Monoclinic Ba2LaMnO5 from first principles

The starting structure is that of Ba2NdAlO5 (P21), with Al replaced by Mn, and Nd replaced by La.

VASP relaxed the atoms and the lattice in PBE+U, with PBE PAW potentials (O, Mn_pv, Ba_sv_GW, La), a 520 eV cutoff, Gaussian smearing of 0.05 eV, U = 3.9 eV on Mn d and 3×4×3 k-points along the computed cell's own vectors. r2SCAN was run once at that geometry, with no U, from the same starting spins. The spins are collinear and spin–orbit coupling is left out, so no moment has an orbital part. An atom's moment is the part within a sphere round it, so the atoms' moments needn't add up to the cell's. In a test, such moments on V to Ni lay typically 0.2 to 0.4 μB from measured ordered moments. In a test, a search of spin orders like the one below ended with antiparallel spins for three in four known antiferromagnets, and with parallel ones for seven in eight ferromagnets.

Computing times, on virtual CPUs of a shared Intel Xeon server
Method | k-points | Work | Runs | Total CPU time
PBE+U (VASP) | 3×4×3 | 1 cell of 18 atoms, relaxed | 4 | 1.9 h
r2SCAN (VASP) | 3×4×3 | 1 cell of 18 atoms, fixed geometry | 1 | 93 min
A total includes any relaxation, mostly from another method's geometry, and further runs for band edges, spin states, other properties or references, whose cells and meshes can differ.

The PBE+U formation energy is against the pure elements, each relaxed by the same method but with no U on Mn. It includes the fitted corrections of Wang et al. (2021) that the Materials Project uses: −0.687 eV for each O and −1.668 eV for each Mn. In a test on known compounds, such values lay typically 0.05 eV per atom from measured enthalpies, and over 0.18 in one case of ten. It doesn't show whether the crystal is stable against other compounds.

Property | Method and value
Net spin moment of the 18-atom cell | PBE+U gives 8.00 μB, r2SCAN gives 8.00 μB
Formation energy | PBE+U gives −2.947 eV/atom
Volume | PBE+U gives 18.75 Å³ per atom

In PBE+U the state given has parallel spins, and a gap at the computed k-points. Its spins started with sizes of 5 μB on Mn. The crystal was first relaxed from a start with parallel spins, and one other pattern of signs was then tried at that geometry. The first state is the one given. The other had antiparallel spins that cancel, and lay within 1 meV per atom of Mn of it, above or below. So small a difference leaves the true order open. The relaxation kept the symmetry of the atoms and their starting spins. Any distortions of under 0.02 Å were then averaged out.

The crystal is monoclinic, P21 (No. 4), with a = 7.434 Å, b = 6.437 Å, c = 7.636 Å, β = 112.5°. These and the sites are of the conventional cell, and the computed one has 18 atoms.

Element | Site | Position | Spin moment in PBE+U (μB) | Spin moment in r2SCAN (μB)
O | 2a | 0.5106, 0.0238, 0.4800 | 0.00 | 0.00
O | 2a | 0.0804, 0.2337, 0.3671 | 0.00 | 0.03
O | 2a | 0.6902, 0.4190, 0.2327 | 0.01 | 0.04
O | 2a | 0.2798, 0.7259, 0.1124 | 0.00 | 0.04
O | 2a | 0.1962, 0.4152, 0.8218 | 0.01 | 0.04
Mn | 2a | 0.8318, 0.2118, 0.1568 | 3.76 | 3.57
Ba | 2a | 0.1506, 0.7853, 0.3963 | 0.00 | 0.00
Ba | 2a | 0.3290, 0.2853, 0.1697 | 0.00 | 0.00
La | 2a | 0.3821, 0.2522, 0.6638 | 0.02 | 0.02